Relaxed structures: MgLa2GeO6

One point defect at a time was put into MgLa2GeO6: O vacancy (site 1 of 5); La interstitial. The perfect cell has 30 atoms. Its lattice was held, and the atoms relaxed.

MgLa2GeO6 (Pmm2), relaxed in PBE (Quantum ESPRESSO):
{"group": "Pmm2", "cell": {"a": 3.839, "b": 7.529, "c": 4.622}, "sites": [["Ge", "1c", 0.5, 0, 0.5387], ["La", "2g", 0, 0.2638, 0.9851], ["Mg", "1d", 0.5, 0.5, 0.5416], ["O", "1a", 0, 0, 0.6427], ["O", "1b", 0, 0.5, 0.65], ["O", "1c", 0.5, 0, 0.1528], ["O", "1d", 0.5, 0.5, 0.11], ["O", "2h", 0.5, 0.2301, 0.6549]]}

A neutral O vacancy (site 1 of 5) in MgLa2GeO6 (Pmm2), 30-atom cell, relaxed in PBE (Quantum ESPRESSO):
29
Lattice="3.8393 0 4.6219 0 7.5294 0 -7.6785 0 4.6219" pbc="T T T"
Ge -0.442 0 1.96
Mg -0.201 3.765 2.194
O 1.85 3.765 2.369
Mg -3.873 3.765 2.506
Ge -3.91 0 2.561
O 2.129 0 2.621
O -0.042 1.681 2.731
O -0.042 5.849 2.731
O -2.046 0 2.965
O -1.966 3.765 3.009
O -3.9 1.762 3.091
O -3.9 5.768 3.091
O -5.658 3.765 3.544
La 1.755 1.97 4.273
La 1.755 5.559 4.273
La -1.883 1.992 4.52
La -1.883 5.538 4.52
La -5.582 1.96 4.893
O 3.208 3.765 4.892
La -5.582 5.569 4.893
O -0.002 3.765 5.083
O -0.09 0 5.383
O -3.383 3.765 5.422
O -3.42 0 5.479
Ge -3.669 0 7.26
Mg -3.696 3.765 7.411
O -3.715 1.706 7.937
O -3.715 5.823 7.937
O -1.845 0 7.998
